Relaxed structures: YSc4N5

In YSc4N5, every Sc atom was replaced by Al or In. Each began in the structure of YSc4N5, and the atoms and the lattice relaxed within its symmetry.

YIn4N5 (I4/m), held on the lattice of YSc4N5, relaxed in PBE (VASP):
{"group": "I4/m", "cell": {"a": 7.271, "c": 4.618}, "sites": [["In", "8h", 0.0988, 0.6995, 0], ["N", "2a", 0, 0, 0], ["N", "8h", 0.1045, 0.6942, 0.5], ["Y", "2b", 0, 0, 0.5]]}
